Relaxed structures: NaZnP

One point defect at a time was put into NaZnP: Na vacancy; Zn-on-Na antisite; Kr interstitial. The perfect cell has 24 atoms. Its lattice was held, and the atoms relaxed.

A neutral Na vacancy in NaZnP (P63/mmc), 24-atom cell, relaxed in r2SCAN:
{"group": "P-3m1", "cell": {"a": 8.013, "c": 8.582}, "sites": [["Na", "1b", 0, 0, 0.5], ["Na", "3e", 0, 0.5, 0], ["Na", "3f", 0, 0.5, 0.5], ["P", "2d", "1/3", "2/3", 0.2406], ["P", "6i", 0.1677, 0.3353, 0.7452], ["Zn", "2d", "1/3", "2/3", 0.7453], ["Zn", "6i", 0.1642, 0.3283, 0.2398]]}

A neutral Na vacancy in NaZnP (P63/mmc), 24-atom cell, relaxed in PBEsol:
{"group": "P-3m1", "cell": {"a": 7.986, "c": 8.563}, "sites": [["Na", "1b", 0, 0, 0.5], ["Na", "3e", 0, 0.5, 0], ["Na", "3f", 0, 0.5, 0.5], ["P", "2d", "1/3", "2/3", 0.2414], ["P", "6i", 0.1676, 0.3351, 0.7457], ["Zn", "2d", "1/3", "2/3", 0.7454], ["Zn", "6i", 0.1643, 0.3287, 0.2401]]}

A neutral Zn-on-Na antisite in NaZnP (P63/mmc), 24-atom cell, relaxed in r2SCAN:
24
Lattice="8.0129 0 0 -4.0064 6.9393 0 0 0 8.5816" pbc="T T T"
Na 5.948 3.447 0.04
Na 1.992 3.509 0.017
Na 0.017 6.929 0.017
P 1.918 1.121 2.061
Zn -0.084 2.305 2.09
P -0.025 4.625 2.081
Zn -2.063 5.734 2.09
Zn 2.007 5.798 2.069
P 5.937 1.155 2.213
Zn 3.933 2.284 2.18
P 3.958 4.584 2.213
Na 5.935 3.44 4.32
Na 1.957 3.523 4.293
Na 0.012 6.892 4.293
Na 3.955 6.923 4.298
P 1.939 5.759 6.404
Zn 6.016 1.112 6.54
Zn 2.043 1.193 6.455
P -0.003 2.288 6.517
P 4.032 2.341 6.521
Zn -0.053 4.609 6.46
Zn 3.959 4.674 6.54
P -2.038 5.813 6.517
Zn 0.448 0.272 8.526

A neutral Zn-on-Na antisite in NaZnP (P63/mmc), 24-atom cell, relaxed in PBEsol:
24
Lattice="7.9858 0 0 -3.9929 6.9159 0 0 0 8.5627" pbc="T T T"
Na 5.923 3.433 0.042
Na 1.986 3.495 0.017
Na 0.015 6.908 0.017
P 1.907 1.114 2.032
Zn 2.006 5.782 2.048
Zn -0.082 2.3 2.071
P -0.02 4.612 2.077
Zn -2.054 5.714 2.071
P 5.919 1.153 2.197
Zn 3.915 2.273 2.168
P 3.946 4.569 2.197
Na 5.917 3.429 4.31
Na 1.949 3.514 4.283
Na 0.013 6.867 4.283
Na 3.948 6.903 4.288
P 1.929 5.738 6.4
Zn 5.999 1.105 6.538
Zn 2.043 1.192 6.452
P 0 2.274 6.53
P 4.026 2.338 6.498
Zn -0.059 4.59 6.46
Zn 3.945 4.662 6.538
P -2.035 5.798 6.53
Zn 0.428 0.26 8.501

A neutral Kr interstitial in NaZnP (P63/mmc), 24-atom cell, relaxed in r2SCAN:
25
Lattice="8.0129 0 0 -4.0064 6.9393 0 0 0 8.5816" pbc="T T T"
Na 2.041 3.492 0.04
P 2.013 1.19 2.009
P 0.034 4.618 2.009
P 4.038 4.645 2.104
Zn -1.907 5.838 2.137
Zn 4.059 2.259 2.241
Zn 1.983 5.855 2.241
P 5.985 1.143 2.948
Zn 0.076 2.357 2.857
Na 2.262 3.619 4.211
Na -2.103 3.735 4.206
Na -3.827 6.72 4.206
Na -0.18 6.835 4.201
Zn 6.011 1.158 5.549
P 0.102 2.372 5.471
Zn 2.031 1.258 6.17
Zn 0.102 4.6 6.17
Zn 3.992 4.618 6.276
P -1.953 5.812 6.302
P 4.076 2.327 6.398
P 2.05 5.836 6.398
Na 4.05 0.025 8.365
Kr -0.981 1.747 8.498
Na -2.234 3.986 8.495
Na -3.675 6.481 8.495

A neutral Kr interstitial in NaZnP (P63/mmc), 24-atom cell, relaxed in PBEsol:
25
Lattice="7.9858 0 0 -3.9929 6.9159 0 0 0 8.5627" pbc="T T T"
Na 2.034 3.479 0.029
P 2.002 1.191 2.001
P 0.036 4.596 2.001
P 4.024 4.628 2.1
Zn -1.901 5.819 2.132
Zn 4.047 2.252 2.231
Zn 1.978 5.837 2.231
P 5.974 1.144 2.942
Zn 0.078 2.35 2.855
Na 2.258 3.609 4.206
Na -2.102 3.732 4.197
Na -3.808 6.688 4.197
Na -0.183 6.81 4.187
Zn 5.988 1.152 5.533
P 0.093 2.359 5.458
Zn 2.022 1.253 6.161
Zn 0.1 4.582 6.161
Zn 3.978 4.602 6.264
P -1.945 5.793 6.287
P 4.066 2.314 6.387
P 2.041 5.822 6.387
Na 4.036 0.025 8.358
Kr -0.98 1.739 8.479
Na -2.226 3.977 8.476
Na -3.659 6.458 8.476
